Tetragonal MnCo4Ni11Al4 from first principles

The starting structure is that of CrNi15Al4 (P4/mmm), with Cr replaced by Mn, and the Ni on one of its sites replaced by Co.

VASP relaxed the atoms and the lattice in PBE, with PBE PAW potentials (Al, Mn_pv, Co, Ni_pv), a 520 eV cutoff, Gaussian smearing of 0.1 eV and 8×8×2 k-points along the computed cell's own vectors. The spins are collinear and spin–orbit coupling is left out, so no moment has an orbital part. An atom's moment is the part within a sphere round it, so the atoms' moments needn't add up to the cell's. In a test, such moments on V to Ni lay typically 0.2 to 0.4 μB from measured ordered moments. In a test, a search of spin orders like the one below ended with antiparallel spins for three in four known antiferromagnets, and with parallel ones for seven in eight ferromagnets.

Computing times, on virtual CPUs of a shared server
Method | k-points | Work | Runs | Total CPU time
PBE (VASP) | 8×8×2 | 1 cell of 20 atoms, relaxed | 6 | 13 h
A total includes any relaxation, mostly from another method's geometry, and further runs for band edges, spin states, other properties or references, whose cells and meshes can differ.

The PBE formation energy is against the pure elements, each relaxed by the same method, and has no fitted corrections. In a test on known compounds, such values lay typically 0.05 eV per atom from measured enthalpies, and over 0.18 in one case of ten. It doesn't show whether the crystal is stable against other compounds.

The crystal is tetragonal (P4/mmm). Its 20-atom cell in fractional coordinates:
a, b, c = 3.53, 3.53, 18.099 Å; α, β, γ = 90°, 90°, 90°
Al 0 0 0.1975
Al 0 0 0.4014
Al 0 0 0.5986
Al 0 0 0.8025
Mn 0 0 0
Co 0.5 0 0.2991
Co 0.5 0 0.7009
Co 0 0.5 0.2991
Co 0 0.5 0.7009
Ni 0.5 0.5 0
Ni 0.5 0.5 0.1985
Ni 0.5 0.5 0.3996
Ni 0.5 0.5 0.6004
Ni 0.5 0.5 0.8015
Ni 0.5 0 0.0984
Ni 0.5 0 0.5
Ni 0.5 0 0.9016
Ni 0 0.5 0.0984
Ni 0 0.5 0.5
Ni 0 0.5 0.9016

Spin moments in μB, in the same order of atoms:
PBE: −0.02 −0.02 0.02 0.01 3.09 1.34 −1.40 1.34 −1.40 0.42 0.25 0.26 −0.27 −0.20 0.33 0.00 0.20 0.33 0.00 0.20

Net spin moment of the 20-atom cell: PBE gives 4.33 μB
Formation energy: PBE gives −0.296 eV/atom
Volume: PBE gives 11.28 Å³ per atom

In PBE the state given has antiparallel spins that don't cancel, and no gap or one of under 0.1 eV. Its spins started with sizes of 4 μB on Mn, 2.5 μB on Co and 1.5 μB on some of the Ni. The crystal was first relaxed from a start with parallel spins, and two other patterns of signs were then tried at that geometry. The lower lay 1 meV per atom of Co, Mn or Ni below the first state, so it was relaxed in its turn and is the one given. The first had parallel spins, with a net moment of 10.97 μB for this cell. So small a difference leaves the true order open. The relaxation kept the symmetry of the atoms and their starting spins. Any distortions of under 0.02 Å were then averaged out.